Relaxed structures: YSc5N6

In YSc5N6, one N atom in 12 (site 4 of 4) was replaced by C or S. All runs used one cell of 24 atoms, in which the atoms and the lattice relaxed.

C substituting for N (site 4 of 4) in YSc5N6 (P2/m), 1 in 12, relaxed in r2SCAN (VASP):
{"group": "C2/m", "cell": {"a": 11.253, "b": 6.499, "c": 9.746, "beta": 125.22}, "sites": [["C", "2b", 0, 0.5, 0], ["N", "2a", 0, 0, 0], ["N", "4e", 0.25, 0.25, 0], ["N", "4i", 0.1631, 0, 0.6691], ["N", "4i", 0.1654, 0.5, 0.6714], ["N", "8j", 0.075, 0.2489, 0.3265], ["Sc", "4h", 0, 0.2477, 0.5], ["Sc", "4i", 0.0855, 0, 0.8355], ["Sc", "4i", 0.0856, 0.5, 0.8337], ["Sc", "8j", 0.1663, 0.2479, 0.1626], ["Y", "4i", 0.2493, 0.5, 0.4983]]}

C substituting for N (site 4 of 4) in YSc5N6 (P2/m), 1 in 12, relaxed in PBE (VASP):
{"group": "C2/m", "cell": {"a": 11.271, "b": 6.51, "c": 9.762, "beta": 125.22}, "sites": [["C", "2b", 0, 0.5, 0], ["N", "2a", 0, 0, 0], ["N", "4e", 0.25, 0.25, 0], ["N", "4i", 0.1632, 0, 0.6692], ["N", "4i", 0.1655, 0.5, 0.6716], ["N", "8j", 0.075, 0.2489, 0.3265], ["Sc", "4h", 0, 0.2477, 0.5], ["Sc", "4i", 0.0854, 0, 0.8355], ["Sc", "4i", 0.0856, 0.5, 0.8339], ["Sc", "8j", 0.1663, 0.2479, 0.1626], ["Y", "4i", 0.2493, 0.5, 0.4984]]}

S substituting for N (site 4 of 4) in YSc5N6 (P2/m), 1 in 12, relaxed in r2SCAN (VASP):
{"group": "C2/m", "cell": {"a": 11.383, "b": 6.567, "c": 9.828, "beta": 125.34}, "sites": [["N", "2b", 0, 0.5, 0], ["N", "4e", 0.25, 0.25, 0], ["N", "4i", 0.0038, 0.5, 0.6693], ["N", "4i", 0.0067, 0, 0.6693], ["N", "8j", 0.248, 0.2493, 0.6729], ["S", "2a", 0, 0, 0], ["Sc", "4h", 0, 0.2432, 0.5], ["Sc", "4i", 0.2358, 0.5, 0.8232], ["Sc", "4i", 0.2497, 0.5, 0.1649], ["Sc", "8j", 0.0046, 0.2656, 0.8284], ["Y", "4i", 0.2462, 0, 0.4952]]}

S substituting for N (site 4 of 4) in YSc5N6 (P2/m), 1 in 12, relaxed in PBE (VASP):
{"group": "C2/m", "cell": {"a": 11.404, "b": 6.58, "c": 9.845, "beta": 125.35}, "sites": [["N", "2b", 0, 0.5, 0], ["N", "4e", 0.25, 0.25, 0], ["N", "4i", 0.0039, 0.5, 0.6696], ["N", "4i", 0.0067, 0, 0.6692], ["N", "8j", 0.2478, 0.2493, 0.6727], ["S", "2a", 0, 0, 0], ["Sc", "4h", 0, 0.2431, 0.5], ["Sc", "4i", 0.2358, 0.5, 0.8232], ["Sc", "4i", 0.2497, 0.5, 0.165], ["Sc", "8j", 0.0047, 0.2656, 0.8285], ["Y", "4i", 0.2462, 0, 0.4952]]}
